Crystal record: CaLa2RhS4O2 (P-1)

This crystal was modelled from CaLa2CoO6 (R-3) by replacing Co by Rh, then replacing 66.7% of the O by S in an ordered pattern.

Method
The geometry is from r2SCAN (our DFT code, 500 eV cutoff) under symmetry constraints. Single-point runs followed with the hybrid HSE06 (our DFT code). Values from PBEsol (our DFT code) and the machine-learned potential SevenNet-0 follow a separate relaxation.

Computing times, on virtual CPUs of a shared AMD EPYC server
Method | k-points | One run
r2SCAN (our DFT code) | 7×7×7 | 3.7 min on 1 CPU
r2SCAN (VASP) | 7×7×7 | not given
PBEsol (our DFT code) | 7×7×7 | 2.3 min on 1 CPU
r2SCAN (our DFT code, second run) | 7×7×7 | 2.4 min on 1 CPU
TM (VASP) | 7×7×7 | not given
HSE06 (our DFT code) | 7×7×7 | 2.3 min on 8 CPUs
SevenNet-0 | n/a | under 1 s on 1 CPU
PBEsol+DMFT (w2dynamics) | 6×6×6 | not given
One run is the wall time to compute the 10-atom cell from scratch, at fixed geometry with those k-points, plus any analysis of its bands, orbitals and charges, which differs between methods. DMFT's k-points and times are for primitive cells, which can have fewer atoms, and one run covers its bands and all the iterations of its loop.

The cell's proportions changed by 31% as it relaxed. The formation energy's elemental references include the S8 molecule. HSE06 tends to make a metal's bands too wide and its moments too large, so a GGA is often nearer to measurement. The density of states is a broadened average over interpolated bands, and can be 20% or more from the value at the Fermi level itself.

Properties
Property | r2SCAN | HSE06 | PBEsol | SevenNet-0
Formation energy (eV/atom) | −2.148 | n/a | −1.957 | −1.833
Volume per atom (Å³) | 19.75 | n/a | 19.07 | 19.56
Bulk modulus (GPa) | n/a | n/a | n/a | 63
Density of states within 0.4 eV of E_F (states/eV per atom) | 0.34 | 0.21 | 0.37 | n/a

It has no band gap in r2SCAN, and the states at the Fermi level are mainly S p and Rh d. It has none in HSE06 either. The hybrid HSE06 in the program VASP has no result, as it failed a test of convergence. Dynamical mean-field theory (PBEsol+DMFT in w2dynamics; U = 4.5 eV and J = 0.67 eV on Rh d; a static U of 8 eV on O p and 3 eV on S p; no 4f states) describes the paramagnet at 600 K. Such results depend on U and J, and some true Mott insulators stay metals. The paramagnet is a Fermi liquid. It has a mass enhancement of 1.0 and no large unscreened d moment.

Stability
At 0 K, PBEsol finds no imaginary vibration at the zone centre, though SevenNet-0 finds it unstable, with imaginary vibration in a supercell of 80 atoms (down to 81i cm⁻¹).

Structure
Triclinic, P-1 (No. 2), with a = 5.907 Å, b = 6.438 Å, c = 6.618 Å, α = 103.4°, β = 112.2°, γ = 110.8°
S 2i (0.568, 0.141, 0.247), 2i (0.076, 0.323, 0.789)
O 2i (0.193, 0.347, 0.356)
Ca 1a (0, 0, 0)
Rh 1g (0, 1/2, 1/2)
La 2i (0.486, 0.675, 0.318)